Relaxed structures: NbWS3Se

In NbWS3Se, one Nb atom in 4 was replaced by Fe, Zr or Mo. All runs used one cell of 24 atoms, in which the atoms and the lattice relaxed.

Fe substituting for Nb in NbWS3Se (P3m1), 1 in 4, relaxed in PBE+D3(BJ) (VASP) (doubtful):
{"group": "P3m1", "cell": {"a": 6.426, "c": 12.18}, "sites": [["Fe", "1a", 0, 0, 0.7582], ["Nb", "3d", 0.0027, 0.5014, 0.7603], ["S", "1a", 0, 0, 0.1188], ["S", "1a", 0, 0, 0.3734], ["S", "1b", "1/3", "2/3", 0.8891], ["S", "3d", 0.0004, 0.5002, 0.1188], ["S", "3d", 0.3154, 0.1577, 0.8816], ["S", "3d", 0.5003, 0.0006, 0.3739], ["Se", "1b", "1/3", "2/3", 0.6139], ["Se", "3d", 0.318, 0.159, 0.6194], ["W", "1b", "1/3", "2/3", 0.2465], ["W", "3d", 0.3332, 0.1666, 0.2461]]}

Zr substituting for Nb in NbWS3Se (P3m1), 1 in 4, relaxed in PBE+D3(BJ) (VASP):
{"group": "P3m1", "cell": {"a": 6.547, "c": 12.248}, "sites": [["Nb", "3d", 0.504, 0.008, 0.7575], ["S", "1a", 0, 0, 0.1216], ["S", "1a", 0, 0, 0.3717], ["S", "1b", "1/3", "2/3", 0.8806], ["S", "3d", 0, 0.5, 0.3718], ["S", "3d", 0.0002, 0.5001, 0.1215], ["S", "3d", 0.344, 0.172, 0.8894], ["Se", "1b", "1/3", "2/3", 0.617], ["Se", "3d", 0.3365, 0.1682, 0.6122], ["W", "1b", "1/3", "2/3", 0.2467], ["W", "3d", 0.3333, 0.1667, 0.2466], ["Zr", "1a", 0, 0, 0.7654]]}

Mo substituting for Nb in NbWS3Se (P3m1), 1 in 4, relaxed in PBE+D3(BJ) (VASP):
{"group": "P3m1", "cell": {"a": 6.47, "c": 12.181}, "sites": [["Mo", "1a", 0, 0, 0.7579], ["Nb", "3d", 0.0055, 0.5028, 0.7595], ["S", "1a", 0, 0, 0.1196], ["S", "1a", 0, 0, 0.3733], ["S", "1b", "1/3", "2/3", 0.8898], ["S", "3d", 0.0001, 0.5001, 0.1197], ["S", "3d", 0.3296, 0.1648, 0.8851], ["S", "3d", 0.5, 0.0001, 0.3733], ["Se", "1b", "1/3", "2/3", 0.6119], ["Se", "3d", 0.3309, 0.1655, 0.6163], ["W", "1b", "1/3", "2/3", 0.2466], ["W", "3d", 0.3333, 0.1667, 0.2464]]}
